Relaxed structures: Cd4S3Te

In Cd4S3Te, a fraction x of the S atoms was replaced by Se. Every composition used one cell of 8 atoms with 3 of these sites, and the atoms and the lattice relaxed.

Cd4Se3Te (Amm2), relaxed in PBE (VASP):
{"group": "Amm2", "cell": {"a": 4.464, "b": 8.922, "c": 12.601}, "sites": [["Cd", "2a", 0, 0, 0.001], ["Cd", "2a", 0, 0, 0.4905], ["Cd", "4e", 0.5, 0.2405, 0.2542], ["Se", "2b", 0.5, 0, 0.1244], ["Se", "4d", 0, 0.2482, 0.8749], ["Te", "2b", 0.5, 0, 0.6258]]}
